Orthorhombic Pb8SSe7 from first principles

Pb8SSe7 was derived from Ge8SSe7 (Cm; itself made from GeSe by substitution) by replacing Ge by Pb.

Method
We optimised the atoms and lattice with plane-wave rev-vdW-DF2 in VASP, keeping the symmetry. We then ran the hybrid HSE06@PBE (GPAW) and TASK (GPAW) on the result.

Computing times, on virtual CPUs of a shared server
Method | k-points | One run
rev-vdW-DF2 (VASP) | 4×4×2 | not given
TASK (GPAW) | 4×4×2 | 4.6 min on 8 CPUs
HSE06@PBE (GPAW) | 2×2×1 | 1.8 min on 4 CPUs
One run is the wall time to compute the 16-atom cell from scratch, at fixed geometry with those k-points, plus any analysis of its bands, orbitals and charges, which differs between methods.

An atom moved by 1.1 Å as the cell relaxed, so its bonds may not be those that it was built with. Spin-orbit coupling is left out of the properties listed below, though the crystal holds Pb. The formation energy's elemental references include the S8 molecule.

Structure
The crystal is orthorhombic (Amm2). Its primitive cell in POSCAR format:
Pb8SSe7
1.0
0.4025 -6.1387 0.0058
6.1392 0.3955 0.0058
-0.0124 0.0109 12.2912
S Pb Se
1 8 7
Direct
0.759 0.759 0.875
0.2362 0.7486 0.875
0.2493 0.2493 0.1254
0.2493 0.2493 0.6246
0.2473 0.7489 0.375
0.7486 0.2362 0.875
0.7482 0.7482 0.1197
0.7482 0.7482 0.6303
0.7489 0.2473 0.375
0.2519 0.7525 0.1245
0.2523 0.2523 0.875
0.752 0.752 0.375
0.7525 0.2519 0.6255
0.7525 0.2519 0.1245
0.2519 0.2519 0.375
0.2519 0.7525 0.6255

Properties
Property | Method and value
Band gap (eV) | rev-vdW-DF2 gives 0.31, HSE06@PBE gives 0.69, TASK gives 1.30
Formation energy (eV/atom) | rev-vdW-DF2 gives −0.572
Volume per atom (Å³) | rev-vdW-DF2 gives 29.07
Harmonic-mean electron mass (m_e) | rev-vdW-DF2 gives 0.154

In rev-vdW-DF2 the gap is direct; the valence edge is mainly Se p and Pb s; the conduction edge is mainly Pb p.